WMo2Ru3 (P-6m2)

The starting structure is that of MoRu (P-6m2), with 1/3 of the Mo replaced by W in one ordered arrangement.

Structure relaxed by r2SCAN in our DFT code. Relaxed separately: the hybrid HSE06 (our DFT code), PBEsol (our DFT code) and the machine-learned potential PET-OMat-S.

Computing times, on virtual CPUs of a shared AMD EPYC server
Method | k-points | One run
r2SCAN (our DFT code) | 17×17×3 | 70 s on 1 CPU
r2SCAN (VASP) | 17×17×3 | not given
PBEsol (our DFT code) | 17×17×3 | 36 s on 1 CPU
LAK (VASP) | 17×17×3 | not given
MGGAC (VASP) | 17×17×3 | not given
HISS (our DFT code) | 14×14×3 | 52 s on 6 CPUs
HSE06 (our DFT code) | 14×14×3 | 40 s on 8 CPUs
PET-OMat-S | n/a | under 1 s on 1 CPU
One run is the wall time to compute the 6-atom cell from scratch, at fixed geometry with those k-points, plus any analysis of its bands, orbitals and charges, which differs between methods.

HSE06 tends to make a metal's bands too wide and its moments too large, so a GGA is often nearer to measurement. The density of states is a broadened average over interpolated bands, and can be 20% or more from the value at the Fermi level itself.

The crystal is hexagonal (P-6m2). Its primitive cell in extended XYZ format, in Å:
6
Lattice="2.7589 0 0 -1.3795 2.3893 0 0 0 13.2835" pbc="T T T"
Mo 1.379 0.796 4.431
Mo 1.379 0.796 8.852
Ru 0 1.593 2.228
Ru 0 1.593 6.642
Ru 0 1.593 11.055
W 1.379 0.796 0

Property | r2SCAN | HSE06 | PBEsol | PET-OMat-S
Formation energy (eV/atom) | 0.106 | 0.120 | 0.076 | 0.088
Volume per atom (Å³) | 14.59 | 14.36 | 14.38 | 14.85
Bulk modulus (GPa) | n/a | n/a | 310 | 260
Density of states at E_F (states/eV per atom) | 0.83 | 0.65 | 0.88 | n/a
Shear modulus (GPa) | n/a | n/a | 132 | 87
Debye temperature from elasticity (K) | n/a | n/a | 435 | 356
Highest phonon at Γ (cm⁻¹) | n/a | n/a | 235 | 210

It has no band gap in r2SCAN, and the states at the Fermi level are mainly Ru d and Mo d. It has none in HISS or HSE06 either.

At 0 K, PBEsol finds no imaginary vibration at the zone centre. In r2SCAN it is unstable against its elements.